Relaxed structures: CoFe

In CoFe, one Fe atom in 16 was replaced by Al, Ni or Cu. All runs used one cell of 32 atoms, in which the atoms and the lattice relaxed.

Al substituting for Fe in CoFe (R-3m), 1 in 16, spin-polarized, relaxed in PBEsol (Quantum ESPRESSO):
{"group": "R-3m", "cell": {"a": 9.977, "c": 12.083}, "sites": [["Al", "3a", 0, 0, 0], ["Co", "3b", 0, 0, 0.5], ["Co", "9d", 0, 0.5, 0.5], ["Co", "18g", 0, 0.2498, 0.5], ["Co", "18h", 0.084, 0.1679, 0.1687], ["Fe", "9e", 0, 0.5, 0], ["Fe", "18f", 0, 0.2512, 0], ["Fe", "18h", 0.0835, 0.167, 0.666]]}

Ni substituting for Fe in CoFe (R-3m), 1 in 16, spin-polarized, relaxed in PBEsol (Quantum ESPRESSO):
{"group": "R-3m", "cell": {"a": 9.963, "c": 12.07}, "sites": [["Co", "3b", 0, 0, 0.5], ["Co", "9d", 0, 0.5, 0.5], ["Co", "18g", 0, 0.2517, 0.5], ["Co", "18h", 0.0824, 0.1647, 0.166], ["Fe", "9e", 0, 0.5, 0], ["Fe", "18f", 0, 0.2473, 0], ["Fe", "18h", 0.0839, 0.1679, 0.6666], ["Ni", "3a", 0, 0, 0]]}

Cu substituting for Fe in CoFe (R-3m), 1 in 16, spin-polarized, relaxed in PBEsol (Quantum ESPRESSO):
{"group": "R-3m", "cell": {"a": 9.964, "c": 12.082}, "sites": [["Co", "3b", 0, 0, 0.5], ["Co", "9d", 0, 0.5, 0.5], ["Co", "18g", 0, 0.251, 0.5], ["Co", "18h", 0.0828, 0.1657, 0.167], ["Cu", "3a", 0, 0, 0], ["Fe", "9e", 0, 0.5, 0], ["Fe", "18f", 0, 0.2488, 0], ["Fe", "18h", 0.0838, 0.1677, 0.6663]]}
